Relaxed structures: Sc4PtCu2Ga

In Sc4PtCu2Ga, one Sc atom in 16 (14-fold site) was replaced by Y, Zr or W. All runs used one cell of 32 atoms, in which the atoms and the lattice relaxed.

Y substituting for Sc (14-fold site) in Sc4PtCu2Ga (R-3m), 1 in 16, relaxed in r2SCAN:
{"group": "R3m", "cell": {"a": 9.286, "c": 22.912}, "sites": [["Cu", "3a", 0, 0, 0.2504], ["Cu", "3a", 0, 0, 0.7632], ["Cu", "9b", 0.0032, 0.5016, 0.7528], ["Cu", "9b", 0.1686, 0.3372, 0.5743], ["Ga", "3a", 0, 0, 0.4992], ["Ga", "9b", 0.0068, 0.5034, 0.4998], ["Pt", "3a", 0, 0, 0.0037], ["Pt", "9b", 0.0117, 0.5058, 0.0001], ["Sc", "3a", 0, 0, 0.1248], ["Sc", "3a", 0, 0, 0.3733], ["Sc", "3a", 0, 0, 0.8801], ["Sc", "9b", 0.0014, 0.5007, 0.1217], ["Sc", "9b", 0.0025, 0.5013, 0.6265], ["Sc", "9b", 0.0045, 0.5023, 0.8765], ["Sc", "9b", 0.1681, 0.3362, 0.7071], ["Y", "3a", 0, 0, 0.6289]]}

Y substituting for Sc (14-fold site) in Sc4PtCu2Ga (R-3m), 1 in 16, relaxed in PBEsol:
{"group": "R3m", "cell": {"a": 9.206, "c": 22.728}, "sites": [["Cu", "3a", 0, 0, 0.2494], ["Cu", "3a", 0, 0, 0.7627], ["Cu", "9b", 0.0032, 0.5016, 0.7535], ["Cu", "9b", 0.1685, 0.3371, 0.5743], ["Ga", "3a", 0, 0, 0.499], ["Ga", "9b", 0.0059, 0.5029, 0.4998], ["Pt", "3a", 0, 0, 0.0036], ["Pt", "9b", 0.0114, 0.5057, 0.0001], ["Sc", "3a", 0, 0, 0.1248], ["Sc", "3a", 0, 0, 0.3734], ["Sc", "3a", 0, 0, 0.8798], ["Sc", "9b", 0.0013, 0.5006, 0.1219], ["Sc", "9b", 0.0026, 0.5013, 0.6264], ["Sc", "9b", 0.004, 0.502, 0.8765], ["Sc", "9b", 0.1678, 0.3357, 0.7072], ["Y", "3a", 0, 0, 0.6286]]}

Y substituting for Sc (14-fold site) in Sc4PtCu2Ga (R-3m), 1 in 16, relaxed in HSE06:
{"group": "R3m", "cell": {"a": 9.339, "c": 22.98}, "sites": [["Cu", "3a", 0, 0, 0.2603], ["Cu", "3a", 0, 0, 0.7494], ["Cu", "9b", 0.1668, 0.3335, 0.5854], ["Cu", "9b", 0.1698, 0.3396, 0.0772], ["Ga", "3a", 0, 0, 0.9984], ["Ga", "9b", 0.0043, 0.5022, 0.9999], ["Pt", "3a", 0, 0, 0.5016], ["Pt", "9b", 0.0097, 0.5048, 0.5005], ["Sc", "3a", 0, 0, 0.379], ["Sc", "3a", 0, 0, 0.6232], ["Sc", "3a", 0, 0, 0.8721], ["Sc", "9b", 0.0009, 0.5004, 0.6219], ["Sc", "9b", 0.0017, 0.5009, 0.127], ["Sc", "9b", 0.0038, 0.5019, 0.3771], ["Sc", "9b", 0.1688, 0.3376, 0.2068], ["Y", "3a", 0, 0, 0.1289]]}

Zr substituting for Sc (14-fold site) in Sc4PtCu2Ga (R-3m), 1 in 16, relaxed in r2SCAN:
{"group": "R3m", "cell": {"a": 9.26, "c": 22.785}, "sites": [["Cu", "3a", 0, 0, 0.249], ["Cu", "3a", 0, 0, 0.7402], ["Cu", "9b", 0.1694, 0.3388, 0.0805], ["Cu", "9b", 0.1709, 0.3419, 0.5898], ["Ga", "3a", 0, 0, 0.9968], ["Ga", "9b", 0.1686, 0.3372, 0.3344], ["Pt", "3a", 0, 0, 0.4968], ["Pt", "9b", 0.171, 0.342, 0.8344], ["Sc", "3a", 0, 0, 0.3757], ["Sc", "3a", 0, 0, 0.6207], ["Sc", "3a", 0, 0, 0.8715], ["Sc", "9b", 0.167, 0.3341, 0.7108], ["Sc", "9b", 0.1679, 0.3358, 0.4608], ["Sc", "9b", 0.168, 0.336, 0.9567], ["Sc", "9b", 0.169, 0.338, 0.2074], ["Zr", "3a", 0, 0, 0.1251]]}

Zr substituting for Sc (14-fold site) in Sc4PtCu2Ga (R-3m), 1 in 16, relaxed in PBEsol:
{"group": "R3m", "cell": {"a": 9.183, "c": 22.598}, "sites": [["Cu", "3a", 0, 0, 0.2532], ["Cu", "3a", 0, 0, 0.7431], ["Cu", "9b", 0.1681, 0.3362, 0.0786], ["Cu", "9b", 0.1687, 0.3373, 0.5893], ["Ga", "3a", 0, 0, 0.9982], ["Ga", "9b", 0.167, 0.334, 0.3339], ["Pt", "3a", 0, 0, 0.499], ["Pt", "9b", 0.1696, 0.3391, 0.8337], ["Sc", "3a", 0, 0, 0.3768], ["Sc", "3a", 0, 0, 0.6223], ["Sc", "3a", 0, 0, 0.8722], ["Sc", "9b", 0.0003, 0.5002, 0.377], ["Sc", "9b", 0.1672, 0.3344, 0.9563], ["Sc", "9b", 0.1673, 0.3346, 0.4604], ["Sc", "9b", 0.1683, 0.3367, 0.2074], ["Zr", "3a", 0, 0, 0.1257]]}

Zr substituting for Sc (14-fold site) in Sc4PtCu2Ga (R-3m), 1 in 16, relaxed in HSE06:
{"group": "R3m", "cell": {"a": 9.316, "c": 22.842}, "sites": [["Cu", "3a", 0, 0, 0.2452], ["Cu", "3a", 0, 0, 0.7507], ["Cu", "9b", 0.1674, 0.3348, 0.5811], ["Cu", "9b", 0.1686, 0.3372, 0.0874], ["Ga", "3a", 0, 0, 0.4987], ["Ga", "9b", 0.1669, 0.3337, 0.8338], ["Pt", "3a", 0, 0, 0.999], ["Pt", "9b", 0.1705, 0.341, 0.3331], ["Sc", "3a", 0, 0, 0.122], ["Sc", "3a", 0, 0, 0.372], ["Sc", "3a", 0, 0, 0.8775], ["Sc", "9b", 0.0009, 0.5004, 0.8775], ["Sc", "9b", 0.167, 0.334, 0.4556], ["Sc", "9b", 0.1672, 0.3343, 0.9611], ["Sc", "9b", 0.1683, 0.3366, 0.7067], ["Zr", "3a", 0, 0, 0.6263]]}

W substituting for Sc (14-fold site) in Sc4PtCu2Ga (R-3m), 1 in 16, relaxed in r2SCAN:
{"group": "R3m", "cell": {"a": 9.195, "c": 22.784}, "sites": [["Cu", "3a", 0, 0, 0.266], ["Cu", "3a", 0, 0, 0.7622], ["Cu", "9b", 0.0095, 0.5048, 0.2496], ["Cu", "9b", 0.01, 0.505, 0.7393], ["Ga", "3a", 0, 0, 0.0031], ["Ga", "9b", 0.0114, 0.5057, 0.9979], ["Pt", "3a", 0, 0, 0.5073], ["Pt", "9b", 0.0256, 0.5128, 0.4994], ["Sc", "3a", 0, 0, 0.1266], ["Sc", "3a", 0, 0, 0.3817], ["Sc", "3a", 0, 0, 0.6255], ["Sc", "9b", 0.0061, 0.503, 0.1264], ["Sc", "9b", 0.0085, 0.5042, 0.3774], ["Sc", "9b", 0.0102, 0.5051, 0.8715], ["Sc", "9b", 0.0103, 0.5052, 0.621], ["W", "3a", 0, 0, 0.8797]]}

W substituting for Sc (14-fold site) in Sc4PtCu2Ga (R-3m), 1 in 16, relaxed in PBEsol:
{"group": "R3m", "cell": {"a": 9.115, "c": 22.606}, "sites": [["Cu", "3a", 0, 0, 0.2386], ["Cu", "3a", 0, 0, 0.7343], ["Cu", "9b", 0.1715, 0.343, 0.5941], ["Cu", "9b", 0.1725, 0.345, 0.0831], ["Ga", "3a", 0, 0, 0.9964], ["Ga", "9b", 0.1725, 0.345, 0.3354], ["Pt", "3a", 0, 0, 0.4925], ["Pt", "9b", 0.1781, 0.3563, 0.8344], ["Sc", "3a", 0, 0, 0.3738], ["Sc", "3a", 0, 0, 0.6184], ["Sc", "3a", 0, 0, 0.8731], ["Sc", "9b", 0.1695, 0.339, 0.2069], ["Sc", "9b", 0.1708, 0.3416, 0.9562], ["Sc", "9b", 0.1717, 0.3434, 0.4616], ["Sc", "9b", 0.1724, 0.3449, 0.7126], ["W", "3a", 0, 0, 0.1198]]}

W substituting for Sc (14-fold site) in Sc4PtCu2Ga (R-3m), 1 in 16, relaxed in HSE06:
{"group": "R3m", "cell": {"a": 9.269, "c": 22.75}, "sites": [["Cu", "3a", 0, 0, 0.2376], ["Cu", "3a", 0, 0, 0.7397], ["Cu", "9b", 0.1682, 0.3363, 0.5838], ["Cu", "9b", 0.1688, 0.3376, 0.0911], ["Ga", "3a", 0, 0, 0.5], ["Ga", "9b", 0.17, 0.34, 0.8348], ["Pt", "3a", 0, 0, 0.9962], ["Pt", "9b", 0.1804, 0.3608, 0.3329], ["Sc", "3a", 0, 0, 0.1198], ["Sc", "3a", 0, 0, 0.374], ["Sc", "3a", 0, 0, 0.8766], ["Sc", "9b", 0.1688, 0.3375, 0.7065], ["Sc", "9b", 0.1692, 0.3385, 0.4551], ["Sc", "9b", 0.1695, 0.3391, 0.2117], ["Sc", "9b", 0.1706, 0.3411, 0.9622], ["W", "3a", 0, 0, 0.6216]]}
